Relaxed structures: Ta4SnC2As

Biaxial strain was applied to Ta4SnC2As in the (0001) plane. Positive strain is tensile. Indices refer to the conventional cell of the ordered crystal (P-6m2). The atoms and the rest of the lattice relaxed, so that the only stress is the imposed one.

Ta4SnC2As (P-6m2), relaxed in LDA (GPAW):
{"group": "P-6m2", "cell": {"a": 3.238, "c": 12.663}, "sites": [["As", "1b", 0, 0, 0.5], ["C", "2h", "1/3", "2/3", 0.2642], ["Sn", "1e", "2/3", "1/3", 0], ["Ta", "2g", 0, 0, 0.1778], ["Ta", "2i", "2/3", "1/3", 0.3549]]}

Ta4SnC2As (P-6m2), relaxed in HSE12s (our DFT code):
{"group": "P-6m2", "cell": {"a": 3.286, "c": 12.662}, "sites": [["As", "1b", 0, 0, 0.5], ["C", "2h", "1/3", "2/3", 0.2648], ["Sn", "1e", "2/3", "1/3", 0], ["Ta", "2g", 0, 0, 0.1797], ["Ta", "2i", "2/3", "1/3", 0.3552]]}

Ta4SnC2As (P-6m2), +0.8% biaxial strain in the (0001) plane, relaxed in r2SCAN (our DFT code):
{"group": "P-6m2", "cell": {"a": 3.326, "c": 12.59}, "sites": [["As", "1b", 0, 0, 0.5], ["C", "2h", "1/3", "2/3", 0.2644], ["Sn", "1e", "2/3", "1/3", 0], ["Ta", "2g", 0, 0, 0.1793], ["Ta", "2i", "2/3", "1/3", 0.3546]]}

Ta4SnC2As (P-6m2), +0.8% biaxial strain in the (0001) plane, relaxed in PBEsol (our DFT code):
{"group": "P-6m2", "cell": {"a": 3.28, "c": 12.682}, "sites": [["As", "1b", 0, 0, 0.5], ["C", "2h", "1/3", "2/3", 0.2645], ["Sn", "1e", "2/3", "1/3", 0], ["Ta", "2g", 0, 0, 0.1787], ["Ta", "2i", "2/3", "1/3", 0.3551]]}

Ta4SnC2As (P-6m2), +0.8% biaxial strain in the (0001) plane, relaxed in HSE06 (our DFT code):
{"group": "P-6m2", "cell": {"a": 3.318, "c": 12.552}, "sites": [["As", "1b", 0, 0, 0.5], ["C", "2h", "1/3", "2/3", 0.2641], ["Sn", "1e", "2/3", "1/3", 0], ["Ta", "2g", 0, 0, 0.1789], ["Ta", "2i", "2/3", "1/3", 0.3543]]}

Ta4SnC2As (P-6m2), +0.8% biaxial strain in the (0001) plane, relaxed in HSE12s (our DFT code):
{"group": "P-6m2", "cell": {"a": 3.312, "c": 12.56}, "sites": [["As", "1b", 0, 0, 0.5], ["C", "2h", "1/3", "2/3", 0.2644], ["Sn", "1e", "2/3", "1/3", 0], ["Ta", "2g", 0, 0, 0.1794], ["Ta", "2i", "2/3", "1/3", 0.3546]]}

Ta4SnC2As (P-6m2), +1.6% biaxial strain in the (0001) plane, relaxed in r2SCAN (our DFT code):
{"group": "P-6m2", "cell": {"a": 3.353, "c": 12.496}, "sites": [["As", "1b", 0, 0, 0.5], ["C", "2h", "1/3", "2/3", 0.2642], ["Sn", "1e", "2/3", "1/3", 0], ["Ta", "2g", 0, 0, 0.1793], ["Ta", "2i", "2/3", "1/3", 0.3542]]}

Ta4SnC2As (P-6m2), +1.6% biaxial strain in the (0001) plane, relaxed in PBEsol (our DFT code):
{"group": "P-6m2", "cell": {"a": 3.306, "c": 12.574}, "sites": [["As", "1b", 0, 0, 0.5], ["C", "2h", "1/3", "2/3", 0.2643], ["Sn", "1e", "2/3", "1/3", 0], ["Ta", "2g", 0, 0, 0.1789], ["Ta", "2i", "2/3", "1/3", 0.3547]]}

Ta4SnC2As (P-6m2), +1.6% biaxial strain in the (0001) plane, relaxed in HSE06 (our DFT code):
{"group": "P-6m2", "cell": {"a": 3.344, "c": 12.459}, "sites": [["As", "1b", 0, 0, 0.5], ["C", "2h", "1/3", "2/3", 0.2637], ["Sn", "1e", "2/3", "1/3", 0], ["Ta", "2g", 0, 0, 0.1785], ["Ta", "2i", "2/3", "1/3", 0.354]]}

Ta4SnC2As (P-6m2), +1.6% biaxial strain in the (0001) plane, relaxed in HSE12s (our DFT code):
{"group": "P-6m2", "cell": {"a": 3.338, "c": 12.468}, "sites": [["As", "1b", 0, 0, 0.5], ["C", "2h", "1/3", "2/3", 0.264], ["Sn", "1e", "2/3", "1/3", 0], ["Ta", "2g", 0, 0, 0.179], ["Ta", "2i", "2/3", "1/3", 0.3542]]}

Ta4SnC2As (P-6m2), +2.4% biaxial strain in the (0001) plane, relaxed in r2SCAN (our DFT code):
{"group": "P-6m2", "cell": {"a": 3.379, "c": 12.408}, "sites": [["As", "1b", 0, 0, 0.5], ["C", "2h", "1/3", "2/3", 0.264], ["Sn", "1e", "2/3", "1/3", 0], ["Ta", "2g", 0, 0, 0.1793], ["Ta", "2i", "2/3", "1/3", 0.3538]]}

Ta4SnC2As (P-6m2), +2.4% biaxial strain in the (0001) plane, relaxed in PBEsol (our DFT code):
{"group": "P-6m2", "cell": {"a": 3.332, "c": 12.474}, "sites": [["As", "1b", 0, 0, 0.5], ["C", "2h", "1/3", "2/3", 0.264], ["Sn", "1e", "2/3", "1/3", 0], ["Ta", "2g", 0, 0, 0.1789], ["Ta", "2i", "2/3", "1/3", 0.3543]]}

Ta4SnC2As (P-6m2), +2.4% biaxial strain in the (0001) plane, relaxed in LDA (GPAW):
{"group": "P-6m2", "cell": {"a": 3.316, "c": 12.354}, "sites": [["As", "1b", 0, 0, 0.5], ["C", "2h", "1/3", "2/3", 0.2635], ["Sn", "1e", "2/3", "1/3", 0], ["Ta", "2g", 0, 0, 0.1783], ["Ta", "2i", "2/3", "1/3", 0.3538]]}

Ta4SnC2As (P-6m2), +2.4% biaxial strain in the (0001) plane, relaxed in HSE06 (our DFT code):
{"group": "P-6m2", "cell": {"a": 3.371, "c": 12.368}, "sites": [["As", "1b", 0, 0, 0.5], ["C", "2h", "1/3", "2/3", 0.2634], ["Sn", "1e", "2/3", "1/3", 0], ["Ta", "2g", 0, 0, 0.1782], ["Ta", "2i", "2/3", "1/3", 0.3536]]}

Ta4SnC2As (P-6m2), +2.4% biaxial strain in the (0001) plane, relaxed in HSE12s (our DFT code):
{"group": "P-6m2", "cell": {"a": 3.365, "c": 12.377}, "sites": [["As", "1b", 0, 0, 0.5], ["C", "2h", "1/3", "2/3", 0.2637], ["Sn", "1e", "2/3", "1/3", 0], ["Ta", "2g", 0, 0, 0.1787], ["Ta", "2i", "2/3", "1/3", 0.3538]]}

Ta4SnC2As (P-6m2), +2.4% biaxial strain in the (0001) plane, other dimensions held, relaxed in r2SCAN (our DFT code):
{"group": "P-6m2", "cell": {"a": 3.379, "c": 12.694}, "sites": [["As", "1b", 0, 0, 0.5], ["C", "2h", "1/3", "2/3", 0.2653], ["Sn", "1e", "2/3", "1/3", 0], ["Ta", "2g", 0, 0, 0.1816], ["Ta", "2i", "2/3", "1/3", 0.3543]]}

Ta4SnC2As (P-6m2), +2.4% biaxial strain in the (0001) plane, other dimensions held, relaxed in PBEsol (our DFT code):
{"group": "P-6m2", "cell": {"a": 3.332, "c": 12.798}, "sites": [["As", "1b", 0, 0, 0.5], ["C", "2h", "1/3", "2/3", 0.2655], ["Sn", "1e", "2/3", "1/3", 0], ["Ta", "2g", 0, 0, 0.1813], ["Ta", "2i", "2/3", "1/3", 0.3549]]}

Ta4SnC2As (P-6m2), +2.4% biaxial strain in the (0001) plane, other dimensions held, relaxed in HSE06 (our DFT code):
{"group": "P-6m2", "cell": {"a": 3.371, "c": 12.658}, "sites": [["As", "1b", 0, 0, 0.5], ["C", "2h", "1/3", "2/3", 0.2651], ["Sn", "1e", "2/3", "1/3", 0], ["Ta", "2g", 0, 0, 0.1814], ["Ta", "2i", "2/3", "1/3", 0.3543]]}

Ta4SnC2As (P-6m2), +2.4% biaxial strain in the (0001) plane, other dimensions held, relaxed in HSE12s (our DFT code):
{"group": "P-6m2", "cell": {"a": 3.365, "c": 12.663}, "sites": [["As", "1b", 0, 0, 0.5], ["C", "2h", "1/3", "2/3", 0.2654], ["Sn", "1e", "2/3", "1/3", 0], ["Ta", "2g", 0, 0, 0.1818], ["Ta", "2i", "2/3", "1/3", 0.3545]]}
